Relaxed structures: BaMgZnGa2

Films of BaMgZnGa2 with (100) faces were cut to different thicknesses. Each has the bulk's composition, and bare surfaces. The in-plane lattice was held at the bulk's, and all atoms relaxed.

The (100) surface of BaMgZnGa2 (I-4m2), 4.5 Å film, relaxed in r2SCAN (VASP):
10
Lattice="11.291 0 0 0 4.5801 0 0 0 15.2702" pbc="T T F"
Mg 2.221 0 5.801
Ba 6.464 2.29 6.245
Ga 0.782 2.29 6.489
Zn 3.177 2.29 7.324
Ga 4.293 0 7.528
Ga 9.938 2.29 7.743
Zn 8.823 0 7.946
Ga 6.428 0 8.782
Ba 0.818 0 9.026
Mg 7.867 2.29 9.469

The (100) surface of BaMgZnGa2 (I-4m2), 4.5 Å film, relaxed in PBEsol (GPAW):
10
Lattice="11.2427 0 0 0 4.5401 0 0 0 15.2702" pbc="T T F"
Mg 2.312 0 5.776
Ba 6.367 2.27 6.334
Ga 0.813 2.27 6.408
Zn 3.133 2.27 7.428
Ga 9.86 2.27 7.592
Ga 4.238 0 7.679
Zn 8.755 0 7.842
Ba 0.746 0 8.937
Ga 6.434 0 8.863
Mg 7.934 2.27 9.494

The (100) surface of BaMgZnGa2 (I-4m2), 6.8 Å film, relaxed in r2SCAN (VASP):
15
Lattice="11.291 0 0 0 4.5801 0 0 0 17.5405" pbc="T T F"
Mg 2.698 0 6.409
Ga 1.302 2.29 6.539
Ba 5.662 2.29 6.467
Ga 9.998 2.29 6.66
Zn 8.68 0 6.962
Ba 0.169 0 8.77
Ga 4.213 0 8.77
Ga 6.766 0 8.77
Zn 2.889 2.29 8.77
Mg 8.32 2.29 8.77
Zn 8.68 0 10.578
Ga 9.998 2.29 10.881
Ga 1.302 2.29 11.001
Mg 2.698 0 11.132
Ba 5.662 2.29 11.073

The (100) surface of BaMgZnGa2 (I-4m2), 6.8 Å film, relaxed in PBEsol (GPAW):
15
Lattice="11.2427 0 0 0 4.5401 0 0 0 17.5405" pbc="T T F"
Mg 2.72 0 6.384
Ba 5.645 2.27 6.482
Ga 1.296 2.27 6.572
Ga 9.946 2.27 6.664
Zn 8.635 0 6.977
Ba 0.176 0 8.77
Ga 4.173 0 8.77
Ga 6.714 0 8.77
Zn 2.877 2.27 8.77
Mg 8.273 2.27 8.77
Zn 8.635 0 10.563
Ga 9.946 2.27 10.877
Ga 1.296 2.27 10.968
Ba 5.645 2.27 11.058
Mg 2.72 0 11.156

The (100) surface of BaMgZnGa2 (I-4m2), 9.1 Å film, relaxed in r2SCAN (VASP):
20
Lattice="11.291 0 0 0 4.5801 0 0 0 19.8107" pbc="T T F"
Ba 6.035 2.29 6.395
Mg 2.579 0 6.492
Ga 9.764 2.29 6.505
Ga 1.008 2.29 6.642
Zn 8.658 0 6.745
Ga 4.441 0 8.41
Zn 2.856 2.29 8.61
Ga 7.031 0 8.781
Ba 11.21 0 8.878
Mg 8.52 2.29 9.093
Mg 2.874 0 10.718
Ba 5.565 2.29 10.933
Ga 1.385 2.29 11.029
Zn 8.501 0 11.201
Ga 10.086 2.29 11.401
Zn 3.012 2.29 13.066
Ga 6.653 0 13.169
Ga 4.119 0 13.305
Mg 8.224 2.29 13.319
Ba 0.389 0 13.416

The (100) surface of BaMgZnGa2 (I-4m2), 9.1 Å film, relaxed in PBEsol (GPAW):
20
Lattice="11.2427 0 0 0 4.5401 0 0 0 19.8107" pbc="T T F"
Ba 6.015 2.27 6.445
Mg 2.589 0 6.492
Ga 9.683 2.27 6.506
Ga 0.995 2.27 6.687
Zn 8.587 0 6.792
Ga 4.438 0 8.417
Zn 2.872 2.27 8.621
Ga 6.996 0 8.838
Ba 11.165 0 8.859
Mg 8.495 2.27 9.11
Mg 2.874 0 10.701
Ga 1.374 2.27 10.973
Ba 5.544 2.27 10.952
Zn 8.493 0 11.189
Ga 10.059 2.27 11.393
Zn 2.966 2.27 13.019
Ga 6.616 0 13.124
Ga 4.061 0 13.305
Mg 8.211 2.27 13.319
Ba 0.394 0 13.366
